Relaxed structures: AlB5N5P

In AlB5N5P, every Al atom was replaced by Ga or In. Each began in the structure of AlB5N5P, and the atoms and the lattice relaxed within its symmetry.

AlB5N5P (P3m1), unstable to distortion according to a learned potential, relaxed in r2SCAN+D3(BJ) (VASP):
{"group": "P3m1", "cell": {"a": 2.594, "c": 18.877}, "sites": [["Al", "1b", "1/3", "2/3", 0.6702], ["B", "1b", "1/3", "2/3", 0.3226], ["B", "1b", "1/3", "2/3", 0.9787], ["B", "1c", "2/3", "1/3", 0.1496], ["B", "1c", "2/3", "1/3", 0.5683], ["B", "1c", "2/3", "1/3", 0.8085], ["N", "1a", 0, 0, 0.1501], ["N", "1a", 0, 0, 0.8258], ["N", "1c", "2/3", "1/3", 0.3229], ["N", "1c", "2/3", "1/3", 0.7231], ["N", "1c", "2/3", "1/3", 0.9795], ["P", "1a", 0, 0, 0.5008]]}

AlB5N5P (P3m1), unstable to distortion according to a learned potential, relaxed in rev-vdW-DF2 (VASP):
{"group": "P3m1", "cell": {"a": 2.605, "c": 18.81}, "sites": [["Al", "1b", "1/3", "2/3", 0.6694], ["B", "1b", "1/3", "2/3", 0.3219], ["B", "1b", "1/3", "2/3", 0.9793], ["B", "1c", "2/3", "1/3", 0.1493], ["B", "1c", "2/3", "1/3", 0.5676], ["B", "1c", "2/3", "1/3", 0.8097], ["N", "1a", 0, 0, 0.1499], ["N", "1a", 0, 0, 0.8273], ["N", "1c", "2/3", "1/3", 0.3222], ["N", "1c", "2/3", "1/3", 0.7242], ["N", "1c", "2/3", "1/3", 0.9802], ["P", "1a", 0, 0, 0.499]]}

GaB5N5P (P3m1), unstable to distortion according to a learned potential, relaxed in rev-vdW-DF2 (VASP):
{"group": "P3m1", "cell": {"a": 2.612, "c": 18.886}, "sites": [["B", "1b", "1/3", "2/3", 0.3214], ["B", "1b", "1/3", "2/3", 0.9803], ["B", "1c", "2/3", "1/3", 0.1497], ["B", "1c", "2/3", "1/3", 0.5651], ["B", "1c", "2/3", "1/3", 0.8116], ["Ga", "1b", "1/3", "2/3", 0.6654], ["N", "1a", 0, 0, 0.1502], ["N", "1a", 0, 0, 0.8287], ["N", "1c", "2/3", "1/3", 0.3217], ["N", "1c", "2/3", "1/3", 0.7274], ["N", "1c", "2/3", "1/3", 0.9812], ["P", "1a", 0, 0, 0.4972]]}

InB5N5P (P3m1), unstable to distortion according to a learned potential, relaxed in rev-vdW-DF2 (VASP):
{"group": "P3m1", "cell": {"a": 2.633, "c": 19.798}, "sites": [["B", "1b", "1/3", "2/3", 0.3163], ["B", "1b", "1/3", "2/3", 0.9891], ["B", "1c", "2/3", "1/3", 0.1525], ["B", "1c", "2/3", "1/3", 0.5401], ["B", "1c", "2/3", "1/3", 0.8241], ["In", "1b", "1/3", "2/3", 0.6534], ["N", "1a", 0, 0, 0.1529], ["N", "1a", 0, 0, 0.8398], ["N", "1c", "2/3", "1/3", 0.3163], ["N", "1c", "2/3", "1/3", 0.7433], ["N", "1c", "2/3", "1/3", 0.9897], ["P", "1a", 0, 0, 0.4826]]}
